Relaxed structures: GaAlTeS

In GaAlTeS, a fraction x of the Te atoms was replaced by Se. Every composition used one cell of 12 atoms with 3 of these sites, and the atoms and the lattice relaxed.

GaAlTeS (P3m1), relaxed in optB88-vdW (VASP):
{"group": "P3m1", "cell": {"a": 3.884, "c": 8.128}, "sites": [["Al", "1a", 0, 0, 0.2905], ["Ga", "1a", 0, 0, 0.9857], ["S", "1b", "1/3", "2/3", 0.4005], ["Te", "1c", "2/3", "1/3", 0.8146]]}

GaAlTeS (P3m1), relaxed in LDA (CP2K):
{"group": "P3m1", "cell": {"a": 3.813, "c": 7.961}, "sites": [["Al", "1a", 0, 0, 0.7097], ["Ga", "1a", 0, 0, 0.0158], ["S", "1b", "1/3", "2/3", 0.5958], ["Te", "1c", "2/3", "1/3", 0.1874]]}

Ga3Al3Te2SeS3 (P31m), relaxed in rVV10 (our DFT code):
{"group": "P31m", "cell": {"a": 6.673, "c": 8.077}, "sites": [["Al", "3c", 0, 0.333, 0.7096], ["Ga", "3c", 0, 0.3244, 0.0184], ["S", "3c", 0, 0.6664, 0.5961], ["Se", "1a", 0, 0, 0.1674], ["Te", "2b", "1/3", "2/3", 0.193]]}

Ga3Al3Te2SeS3 (P31m), relaxed in optB88-vdW (VASP):
{"group": "P31m", "cell": {"a": 6.621, "c": 8.114}, "sites": [["Al", "3c", 0, 0.3329, 0.7115], ["Ga", "3c", 0, 0.3243, 0.0173], ["S", "3c", 0, 0.6663, 0.5973], ["Se", "1a", 0, 0, 0.1659], ["Te", "2b", "1/3", "2/3", 0.1908]]}

Ga3Al3Te2SeS3 (P31m), relaxed in r2SCAN+rVV10 (VASP):
{"group": "P31m", "cell": {"a": 6.548, "c": 8.169}, "sites": [["Al", "3c", 0, 0.6669, 0.2862], ["Ga", "3c", 0, 0.6753, 0.9842], ["S", "3c", 0, 0.3336, 0.3986], ["Se", "1a", 0, 0, 0.8397], ["Te", "2b", "1/3", "2/3", 0.8136]]}

Ga3Al3Te2SeS3 (P31m), relaxed in HSE06+D3(BJ) (our DFT code):
{"group": "P31m", "cell": {"a": 6.49, "c": 7.909}, "sites": [["Al", "3c", 0, 0.3324, 0.7091], ["Ga", "3c", 0, 0.3225, 0.0201], ["S", "3c", 0, 0.666, 0.5925], ["Se", "1a", 0, 0, 0.1724], ["Te", "2b", "1/3", "2/3", 0.1942]]}

Ga3Al3Te2SeS3 (P31m), relaxed in LDA (CP2K):
{"group": "P31m", "cell": {"a": 6.493, "c": 7.969}, "sites": [["Al", "3c", 0, 0.3327, 0.7121], ["Ga", "3c", 0, 0.3233, 0.0185], ["S", "3c", 0, 0.666, 0.594], ["Se", "1a", 0, 0, 0.1678], ["Te", "2b", "1/3", "2/3", 0.1921]]}

Ga3Al3TeSe2S3 (P31m), relaxed in rVV10 (our DFT code):
{"group": "P31m", "cell": {"a": 6.572, "c": 8.022}, "sites": [["Al", "3c", 0, 0.6662, 0.2893], ["Ga", "3c", 0, 0.6584, 0.9778], ["S", "3c", 0, 0.3333, 0.4072], ["Se", "2b", "1/3", "2/3", 0.8258], ["Te", "1a", 0, 0, 0.7996]]}

Ga3Al3TeSe2S3 (P31m), relaxed in optB88-vdW (VASP):
{"group": "P31m", "cell": {"a": 6.522, "c": 8.056}, "sites": [["Al", "3c", 0, 0.3338, 0.7125], ["Ga", "3c", 0, 0.3417, 0.021], ["S", "3c", 0, 0.6668, 0.5941], ["Se", "2b", "1/3", "2/3", 0.1725], ["Te", "1a", 0, 0, 0.1981]]}

Ga3Al3TeSe2S3 (P31m), relaxed in r2SCAN+rVV10 (VASP):
{"group": "P31m", "cell": {"a": 6.453, "c": 8.074}, "sites": [["Al", "3c", 0, 0.334, 0.714], ["Ga", "3c", 0, 0.3425, 0.0205], ["S", "3c", 0, 0.667, 0.5967], ["Se", "2b", "1/3", "2/3", 0.169], ["Te", "1a", 0, 0, 0.194]]}

Ga3Al3TeSe2S3 (P31m), relaxed in HSE06+D3(BJ) (our DFT code):
{"group": "P31m", "cell": {"a": 6.396, "c": 7.856}, "sites": [["Al", "3c", 0, 0.6658, 0.2898], ["Ga", "3c", 0, 0.6564, 0.9759], ["S", "3c", 0, 0.3329, 0.4109], ["Se", "2b", "1/3", "2/3", 0.8223], ["Te", "1a", 0, 0, 0.7999]]}

GaAlSeS (P3m1), relaxed in optB88-vdW (VASP):
{"group": "P3m1", "cell": {"a": 3.713, "c": 7.916}, "sites": [["Al", "1a", 0, 0, 0.7118], ["Ga", "1a", 0, 0, 0.0264], ["S", "1b", "1/3", "2/3", 0.5882], ["Se", "1c", "2/3", "1/3", 0.1823]]}

GaAlSeS (P3m1), relaxed in r2SCAN+rVV10 (VASP):
{"group": "P3m1", "cell": {"a": 3.672, "c": 7.943}, "sites": [["Al", "1a", 0, 0, 0.7135], ["Ga", "1a", 0, 0, 0.0257], ["S", "1b", "1/3", "2/3", 0.591], ["Se", "1c", "2/3", "1/3", 0.1783]]}

GaAlSeS (P3m1), relaxed in HSE06+D3(BJ) (our DFT code):
{"group": "P3m1", "cell": {"a": 3.642, "c": 7.754}, "sites": [["Al", "1a", 0, 0, 0.7102], ["Ga", "1a", 0, 0, 0.0291], ["S", "1b", "1/3", "2/3", 0.5842], ["Se", "1c", "2/3", "1/3", 0.1852]]}
